Relaxed structures: TiNbC2

In TiNbC2, every Nb atom was replaced by Al, V, Cr or Ta. Each began in the structure of TiNbC2, and the atoms and the lattice relaxed within its symmetry.

TiCrC2 (P4/mmm), held on the lattice of TiNbC2, spin-polarized, relaxed in PBEsol:
{"group": "P4/mmm", "cell": {"a": 3.102, "c": 4.364}, "sites": [["C", "1b", 0, 0, 0.5], ["C", "1c", 0.5, 0.5, 0], ["Cr", "1d", 0.5, 0.5, 0.5], ["Ti", "1a", 0, 0, 0]]}
